Relaxed structures: Zr4RuRh

In Zr4RuRh, a fraction x of the Ru atoms was replaced by Cu. Every composition used one cell of 12 atoms with 2 of these sites, and the atoms and the lattice relaxed.

Zr4RuRh (P4/mmm), relaxed in vdW-DF3-opt2 (Quantum ESPRESSO):
{"group": "P4/mmm", "cell": {"a": 3.287, "c": 10.457}, "sites": [["Rh", "1d", 0.5, 0.5, 0.5], ["Ru", "1a", 0, 0, 0], ["Zr", "2g", 0, 0, 0.3451], ["Zr", "2h", 0.5, 0.5, 0.153]]}

Zr4RuRh (P4/mmm), relaxed in r2SCAN+SOC (our DFT code):
{"group": "P4/mmm", "cell": {"a": 3.298, "c": 10.565}, "sites": [["Rh", "1d", 0.5, 0.5, 0.5], ["Ru", "1a", 0, 0, 0], ["Zr", "2g", 0, 0, 0.3457], ["Zr", "2h", 0.5, 0.5, 0.1523]]}

Zr4RuRh (P4/mmm), relaxed in HSE06 (our DFT code):
{"group": "P4/mmm", "cell": {"a": 3.276, "c": 10.622}, "sites": [["Rh", "1d", 0.5, 0.5, 0.5], ["Ru", "1a", 0, 0, 0], ["Zr", "2g", 0, 0, 0.3451], ["Zr", "2h", 0.5, 0.5, 0.1516]]}

Zr8CuRuRh2 (I4/mmm), relaxed in PBEsol (our DFT code):
{"group": "I4/mmm", "cell": {"a": 4.612, "c": 21.028}, "sites": [["Cu", "2a", 0, 0, 0], ["Rh", "4d", 0, 0.5, 0.25], ["Ru", "2b", 0, 0, 0.5], ["Zr", "4e", 0, 0, 0.1731], ["Zr", "4e", 0, 0, 0.3272], ["Zr", "8g", 0, 0.5, 0.0767]]}

Zr8CuRuRh2 (I4/mmm), relaxed in vdW-DF3-opt2 (Quantum ESPRESSO):
{"group": "I4/mmm", "cell": {"a": 4.634, "c": 21.14}, "sites": [["Cu", "2a", 0, 0, 0], ["Rh", "4d", 0, 0.5, 0.25], ["Ru", "2b", 0, 0, 0.5], ["Zr", "4e", 0, 0, 0.173], ["Zr", "4e", 0, 0, 0.3273], ["Zr", "8g", 0, 0.5, 0.0767]]}

Zr8CuRuRh2 (I4/mmm), relaxed in r2SCAN+SOC (our DFT code):
{"group": "I4/mmm", "cell": {"a": 4.652, "c": 21.331}, "sites": [["Cu", "2a", 0, 0, 0], ["Rh", "4d", 0, 0.5, 0.25], ["Ru", "2b", 0, 0, 0.5], ["Zr", "4e", 0, 0, 0.1733], ["Zr", "4e", 0, 0, 0.3269], ["Zr", "8g", 0, 0.5, 0.0765]]}

Zr8CuRuRh2 (I4/mmm), relaxed in HSE06 (our DFT code):
{"group": "I4/mmm", "cell": {"a": 4.625, "c": 21.456}, "sites": [["Cu", "2a", 0, 0, 0], ["Rh", "4d", 0, 0.5, 0.25], ["Ru", "2b", 0, 0, 0.5], ["Zr", "4e", 0, 0, 0.173], ["Zr", "4e", 0, 0, 0.327], ["Zr", "8g", 0, 0.5, 0.0769]]}

Zr4CuRh (P4/mmm), relaxed in r2SCAN (our DFT code):
{"group": "P4/mmm", "cell": {"a": 3.268, "c": 10.894}, "sites": [["Cu", "1a", 0, 0, 0], ["Rh", "1d", 0.5, 0.5, 0.5], ["Zr", "2g", 0, 0, 0.3486], ["Zr", "2h", 0.5, 0.5, 0.1567]]}

Zr4CuRh (P4/mmm), relaxed in PBEsol (our DFT code):
{"group": "P4/mmm", "cell": {"a": 3.239, "c": 10.745}, "sites": [["Cu", "1a", 0, 0, 0], ["Rh", "1d", 0.5, 0.5, 0.5], ["Zr", "2g", 0, 0, 0.348], ["Zr", "2h", 0.5, 0.5, 0.1562]]}

Zr4CuRh (P4/mmm), relaxed in vdW-DF3-opt2 (Quantum ESPRESSO):
{"group": "P4/mmm", "cell": {"a": 3.255, "c": 10.794}, "sites": [["Cu", "1a", 0, 0, 0], ["Rh", "1d", 0.5, 0.5, 0.5], ["Zr", "2g", 0, 0, 0.3478], ["Zr", "2h", 0.5, 0.5, 0.1564]]}

Zr4CuRh (P4/mmm), relaxed in HSE06 (our DFT code):
{"group": "P4/mmm", "cell": {"a": 3.258, "c": 10.971}, "sites": [["Cu", "1a", 0, 0, 0], ["Rh", "1d", 0.5, 0.5, 0.5], ["Zr", "2g", 0, 0, 0.3492], ["Zr", "2h", 0.5, 0.5, 0.1597]]}
